Relaxed structures: Ga2InBN4

In Ga2InBN4, every N atom was replaced by P or As. Each began in the structure of Ga2InBN4, and the atoms and the lattice relaxed within its symmetry.

Ga2InBP4 (Pm), relaxed in PBEsol (Quantum ESPRESSO):
{"group": "Pm", "cell": {"a": 6.244, "b": 3.712, "c": 6.514, "beta": 90.13}, "sites": [["B", "1a", 0.5042, 0, 0.6567], ["Ga", "1a", 0.0042, 0, 0.3472], ["Ga", "1b", 0.5057, 0.5, 0.172], ["In", "1b", 0.0098, 0.5, 0.8217], ["P", "1a", 0.3831, 0, 0.3693], ["P", "1a", 0.8206, 0, 0.6526], ["P", "1b", 0.4112, 0.5, 0.803], ["P", "1b", 0.8812, 0.5, 0.1775]]}
